K2CaSiO4 (I-42m)

K2CaSiO4 was built from Li2CaSiO4 (I-42m) by replacing Li by K.

Method
The geometry is from r2SCAN (VASP, 520 eV cutoff) under symmetry constraints. Single-point runs followed with the hybrid PBE0@PBE (GPAW). Values from PBEsol (VASP) and the machine-learned potential SevenNet-0 follow a separate relaxation.

Computing times, on virtual CPUs of a shared Intel Xeon server
Method | k-points | One run
r2SCAN (VASP) | 9×9×9 | not given
PBEsol (VASP) | 9×9×9 | not given
r2SCAN+rVV10 (VASP) | 9×9×9 | not given
PBE0@PBE (GPAW) | 5×5×5 | 5.5 min on 6 CPUs
SevenNet-0 | n/a | under 1 s on 1 CPU
One run is the wall time to compute the 8-atom cell from scratch, at fixed geometry with those k-points, plus any analysis of its bands, orbitals and charges, which differs between methods.

The cell's proportions changed by 44% as it relaxed. A machine-learned potential finds that this structure, once disturbed, distorts and gains at least 105 meV per atom.

Structure
data_K2CaSiO4
_symmetry_space_group_name_H-M 'I-42m'
_symmetry_Int_Tables_number 121
_cell_length_a 6.633
_cell_length_b 6.633
_cell_length_c 5.915
_cell_angle_alpha 90
_cell_angle_beta 90
_cell_angle_gamma 90
loop_
_atom_site_label
_atom_site_fract_x
_atom_site_fract_y
_atom_site_fract_z
K1 0 0.5 0.25
O1 0.3618 0.3618 0.327
Si1 0 0 0
Ca1 0 0 0.5

Ca has 4 O at 2.33 Å; Si has 4 O at 1.65 Å.

Stability
At 0 K, SevenNet-0 finds it unstable, with imaginary vibration at the zone centre (down to 36i cm⁻¹).

Properties
Band gap (eV): r2SCAN gives 3.95, PBE0@PBE gives 5.83, PBEsol gives 3.36
Formation energy (eV/atom): r2SCAN gives −2.546, PBEsol gives −2.394, SevenNet-0 gives −2.348
Volume per atom (Å³): r2SCAN gives 16.26, PBEsol gives 16.14, SevenNet-0 gives 16.67
Harmonic-mean electron mass (m_e): r2SCAN gives 0.511, PBEsol gives 0.487
Harmonic-mean hole mass (m_e): r2SCAN gives 2.70, PBEsol gives 2.53

In r2SCAN the gap is indirect; the valence edge is mainly O p.